Tetragonal LiBiZr2O6 from first principles

This crystal was built from LiSbZr2O6 (Pmmm; itself made from PbTiO3 by substitution) by replacing Sb by Bi.

PBE: plane-wave DFT (ABINIT), gave the structure
mBJ: DFT with a model potential (VASP), at the PBE geometry
MACE-MPA-0: machine-learned potential, relaxed for itself
AM05: plane-wave DFT (VASP), relaxed for itself

Computing times, on virtual CPUs of a shared server
Method | k-points | One run
PBE (ABINIT) | 6×6×3 | 2.6 min on 8 CPUs
AM05 (VASP) | 6×6×3 | not given
mBJ (VASP) | 6×6×3 | not given
MACE-MPA-0 | n/a | under 1 s on 1 CPU
One run is the wall time to compute the 10-atom cell from scratch, at fixed geometry with those k-points, plus any analysis of its bands, orbitals and charges, which differs between methods.

A machine-learned potential finds that this structure, once disturbed, distorts and gains at least 213 meV per atom. Spin-orbit coupling is left out of the properties listed below, though the crystal holds Bi.

The crystal is tetragonal (P4/mmm). Its primitive cell in fractional coordinates:
a, b, c = 4.114, 4.114, 8.337 Å; α, β, γ = 90°, 90°, 90°
Li 0 0 0
O 0.5 0.5 0
O 0.5 0 0.2808
O 0 0.5 0.2808
O 0.5 0.5 0.5
O 0.5 0 0.7192
O 0 0.5 0.7192
Zr 0.5 0.5 0.2473
Zr 0.5 0.5 0.7527
Bi 0 0 0.5

Property | Method and value
Band gap (eV) | mBJ gives 3.20, AM05 gives 1.89
Formation energy (eV/atom) | PBE gives −2.383, MACE-MPA-0 gives −2.522
Volume per atom (Å³) | PBE gives 14.11, MACE-MPA-0 gives 14.38, AM05 gives 13.68
Harmonic-mean electron mass (m_e) | mBJ gives 0.658, AM05 gives 0.454
Highest TO phonon at Γ (cm⁻¹) | MACE-MPA-0 gives 774

At 0 K, PBE in the program VASP finds it unstable, with imaginary vibration at the zone centre (down to 232i cm⁻¹).